Tetragonal Y2MoNbSi2 from first principles

This crystal was built from Y2TaNbSi2 (P-4m2) by replacing Ta by Mo.

Structure relaxed by r2SCAN in our DFT code. Also run on that structure: the hybrid HSE06 (our DFT code).

Computing times, on virtual CPUs of a shared AMD EPYC server
Method | k-points | One run
r2SCAN (our DFT code) | 9×9×5 | 63 s on 1 CPU
r2SCAN+D3(BJ)-ATM (our DFT code) | 9×9×5 | 61 s on 1 CPU
OFR2 (VASP) | 9×9×5 | not given
HSE06 (our DFT code) | 7×7×4 | 84 s on 4 CPUs
One run is the wall time to compute the 6-atom cell from scratch, at fixed geometry with those k-points, plus any analysis of its bands, orbitals and charges, which differs between methods.

r2SCAN tends to overstate a metal's moments. The plasma energy is the unscreened one, from the bands' slopes on the Fermi surface, which was sampled on a fine grid of its own, and not on the k-mesh. It is not the plasmon's energy, which is shifted by transitions between bands. Among metals that have been measured, Drude fits to optical data mostly come within 10% of such values for simple and noble metals. They are up to about 40% lower for transition metals and their compounds, and lower still for strongly correlated ones. The mean over directions is a root mean square, and can be far from the value in any one direction: here the values in the basal plane and along c differ by a factor of up to 1.6. HSE06 tends to make a metal's bands too wide and its moments too large, so a GGA is often nearer to measurement. The spins were started parallel, and another order may lie lower.

data_Y2MoNbSi2
_symmetry_space_group_name_H-M 'P-4m2'
_symmetry_Int_Tables_number 115
_cell_length_a 3.941
_cell_length_b 3.941
_cell_length_c 7.773
_cell_angle_alpha 90
_cell_angle_beta 90
_cell_angle_gamma 90
loop_
_atom_site_label
_atom_site_fract_x
_atom_site_fract_y
_atom_site_fract_z
Si1 0.5 0 0.2318
Y1 0 0.5 0.3548
Nb1 0.5 0.5 0
Mo1 0 0 0

Property | r2SCAN | HSE06
Formation energy (eV/atom) | −0.679 | n/a
Spin moment per atom (μB) | 0.21 | 0.24
Volume per atom (Å³) | 20.12 | n/a
Drude plasma energy (mean over directions), in eV | 3.62 | n/a

It has no band gap in r2SCAN, and the states at the Fermi level are mainly Y d and Mo d. It has none in HSE06 either. In VASP, PBEsol converged to another spin state. OFR2 in the program VASP disagrees on the spin moment per atom, giving 0.00 μB. All-electron PBEsol in the program FLEUR disagrees on the spin moment per atom, giving 0.00 μB.

At 0 K, PBEsol in our DFT code finds almost no stiffness against one strain.